Computed properties of K3Na2Br5 (I4/mmm)

The starting structure is that of KBr (Fm-3m), with 2/5 of the K replaced by Na in one ordered arrangement.

How was it computed?
We optimised the atoms and lattice with plane-wave PBE, keeping the symmetry. We then ran the hybrid PBE0 on the result. For comparison we relaxed it with the machine-learned potential PET-MAD-S 1.6 and r2SCAN.

The formation energy's elemental references include the Br2 molecule.

Where are the atoms?
Tetragonal, I4/mmm (No. 139), with a = 4.595 Å, c = 32.179 Å
Na 4e (0, 0, 0.4016)
K 2a (0, 0, 0), 4e (0, 0, 0.1995)
Br 4e (0, 0, 0.0995), 4e (0, 0, 0.3051), 2b (0, 0, 1/2)

K has 6 Br at 3.20 to 3.40 Å; Na has 6 Br at 3.10 to 3.25 Å.

What does the calculation predict?
Property | Method and value
Band gap (eV) | PBE gives 4.00, PBE0 gives 5.88, r2SCAN gives 4.80
Formation energy (eV/atom) | PBE gives −1.729, PET-MAD-S 1.6 gives −1.985, r2SCAN gives −1.973
Volume per atom (Å³) | PBE gives 33.97, PET-MAD-S 1.6 gives 32.37, r2SCAN gives 32.55
Bulk modulus (GPa) | PBE gives 15, PET-MAD-S 1.6 gives 17
Harmonic-mean electron mass (m_e) | PBE gives 0.379, r2SCAN gives 0.378
Harmonic-mean hole mass (m_e) | PBE gives 1.50, r2SCAN gives 1.47
Mean electronic permittivity | PBE gives 2.62
Shear modulus (GPa) | PBE gives 8, PET-MAD-S 1.6 gives 11

In PBE the gap is direct; the valence edge is mainly Br p; the conduction edge is mainly Na s and Br s.

What is known of its stability?
At 0 K, PBE finds no imaginary vibration at the zone centre.

Computing times, on virtual CPUs of a shared Intel Xeon (Granite Rapids) server
Method | k-points | One run
PBE | 6×6×6 | 87 s on 1 CPU
r2SCAN | 6×6×6 | 1.7 min on 2 CPUs
PBE0 | 3×3×3 | 4.5 min on 1 CPU
PET-MAD-S 1.6 | n/a | under 1 s on 1 CPU
One run is the wall time to compute the 10-atom cell from scratch, at fixed geometry with those k-points, plus any analysis of its bands, orbitals and charges, which differs between methods.